Relaxed structures: K2TeCl3Br3

In K2TeCl3Br3, every K atom was replaced by Na, Rb or Cs. Each began in the structure of K2TeCl3Br3, and the atoms and the lattice relaxed within its symmetry.

Rb2TeCl3Br3 (R3m), held on the lattice of K2TeCl3Br3, relaxed in PBEsol (GPAW):
{"group": "R3m", "cell": {"a": 7.347, "c": 17.807}, "sites": [["Br", "9b", 0.1713, 0.3426, 0.0856], ["Cl", "9b", 0.1698, 0.3396, 0.5829], ["Rb", "3a", 0, 0, 0.2493], ["Rb", "3a", 0, 0, 0.7472], ["Te", "3a", 0, 0, 0.998]]}
